Monoclinic InGa2Al2P5 from first principles

This crystal was built from InGa2Al2As5 (Cm; itself made from GaAs by substitution) by replacing As by P.

Method
The geometry is from r2SCAN (VASP, 520 eV cutoff) under symmetry constraints. Single-point runs followed with the hybrid HSE06@PBE (GPAW). Values from PBE (VASP) follow a separate relaxation.

Computing times, on virtual CPUs of a shared server
Method | k-points | One run
r2SCAN (VASP) | 6×6×6 | not given
PBE (VASP) | 6×6×6 | not given
HSE06@PBE (GPAW) | 4×4×4 | 14 min on 6 CPUs
One run is the wall time to compute the 10-atom cell from scratch, at fixed geometry with those k-points, plus any analysis of its bands, orbitals and charges, which differs between methods.

The formation energy's elemental references include orthorhombic P.

Structure
The crystal is monoclinic (Cm). Its primitive cell in JSON:
{"lattice_angstrom": [[1.1333, -3.7524, 0.0], [5.6501, 3.7539, 0.0023], [1.1323, 2.3893, 8.3782]], "species": ["Al", "Al", "Ga", "Ga", "P", "P", "P", "P", "P", "In"], "fractional": [[0.9963, 0.9959, 0.9968], [0.6036, 0.8038, 0.4034], [0.1972, 0.604, 0.7905], [0.4037, 0.1982, 0.6093], [0.2027, 0.8583, 0.5471], [0.4117, 0.4535, 0.37], [0.587, 0.0274, 0.1466], [0.796, 0.6592, 0.9329], [0.0026, 0.2508, 0.7543], [0.799, 0.3989, 0.1992]]}

Properties
Method | Band gap (eV) | Formation energy (eV/atom) | Volume per atom (Å³) | Harmonic-mean electron mass (m_e)
r2SCAN | 1.83 | −0.570 | 21.33 | n/a
HSE06@PBE | 2.21 | n/a | n/a | n/a
PBE | 1.58 | −0.457 | 21.86 | 0.375

In r2SCAN the gap is indirect; the valence edge is mainly P p.

Stability
At 0 K, the machine-learned potential PET-MAD-S 1.6+D3(BJ) finds no imaginary vibration in a supercell of 40 atoms.